Relaxed structures: Hg2GeSiP4

In Hg2GeSiP4, every Ge atom was replaced by Sn or Pb. Each began in the structure of Hg2GeSiP4, and the atoms and the lattice relaxed within its symmetry.

Hg2GeSiP4 (I-4), relaxed in SG4 (VASP):
{"group": "I-4", "cell": {"a": 5.644, "c": 10.711}, "sites": [["Ge", "2b", 0, 0, 0.5], ["Hg", "2a", 0, 0, 0], ["Hg", "2d", 0, 0.5, 0.75], ["P", "8g", 0.2145, 0.2562, 0.372], ["Si", "2c", 0, 0.5, 0.25]]}

Hg2SnSiP4 (I-4), relaxed in PBEsol (VASP):
{"group": "I-4", "cell": {"a": 5.744, "c": 11.119}, "sites": [["Hg", "2a", 0, 0, 0], ["Hg", "2d", 0, 0.5, 0.75], ["P", "8g", 0.2279, 0.2708, 0.3661], ["Si", "2c", 0, 0.5, 0.25], ["Sn", "2b", 0, 0, 0.5]]}

Hg2SnSiP4 (I-4), relaxed in HSE06 (VASP):
{"group": "I-4", "cell": {"a": 5.772, "c": 11.121}, "sites": [["Hg", "2a", 0, 0, 0], ["Hg", "2d", 0, 0.5, 0.75], ["P", "8g", 0.224, 0.2706, 0.3664], ["Si", "2c", 0, 0.5, 0.25], ["Sn", "2b", 0, 0, 0.5]]}

Hg2PbSiP4 (I-4), relaxed in PBEsol (VASP):
{"group": "I-4", "cell": {"a": 5.777, "c": 11.326}, "sites": [["Hg", "2a", 0, 0, 0], ["Hg", "2d", 0, 0.5, 0.75], ["P", "8g", 0.2218, 0.7349, 0.1371], ["Pb", "2b", 0, 0, 0.5], ["Si", "2c", 0, 0.5, 0.25]]}

Hg2PbSiP4 (I-4), relaxed in SG4 (VASP):
{"group": "I-4", "cell": {"a": 5.765, "c": 11.284}, "sites": [["Hg", "2a", 0, 0, 0], ["Hg", "2d", 0, 0.5, 0.75], ["P", "8g", 0.2216, 0.7346, 0.1373], ["Pb", "2b", 0, 0, 0.5], ["Si", "2c", 0, 0.5, 0.25]]}

Hg2PbSiP4 (I-4), relaxed in HSE06 (VASP):
{"group": "I-4", "cell": {"a": 5.807, "c": 11.307}, "sites": [["Hg", "2a", 0, 0, 0], ["Hg", "2d", 0, 0.5, 0.75], ["P", "8g", 0.2227, 0.7304, 0.1365], ["Pb", "2b", 0, 0, 0.5], ["Si", "2c", 0, 0.5, 0.25]]}

Hg2SnSiP4 (I-4), held on the lattice of Hg2GeSiP4, relaxed in r2SCAN (VASP):
{"group": "I-4", "cell": {"a": 5.691, "c": 10.747}, "sites": [["Hg", "2a", 0, 0, 0], ["Hg", "2d", 0, 0.5, 0.75], ["P", "8g", 0.2256, 0.271, 0.3661], ["Si", "2c", 0, 0.5, 0.25], ["Sn", "2b", 0, 0, 0.5]]}

Hg2SnSiP4 (I-4), held on the lattice of Hg2GeSiP4, relaxed in PBEsol (VASP):
{"group": "I-4", "cell": {"a": 5.655, "c": 10.763}, "sites": [["Hg", "2a", 0, 0, 0], ["Hg", "2d", 0, 0.5, 0.75], ["P", "8g", 0.2287, 0.2705, 0.3661], ["Si", "2c", 0, 0.5, 0.25], ["Sn", "2b", 0, 0, 0.5]]}

Hg2SnSiP4 (I-4), held on the lattice of Hg2GeSiP4, relaxed in HSE06 (VASP):
{"group": "I-4", "cell": {"a": 5.683, "c": 10.756}, "sites": [["Hg", "2a", 0, 0, 0], ["Hg", "2d", 0, 0.5, 0.75], ["P", "8g", 0.2253, 0.2704, 0.3664], ["Si", "2c", 0, 0.5, 0.25], ["Sn", "2b", 0, 0, 0.5]]}
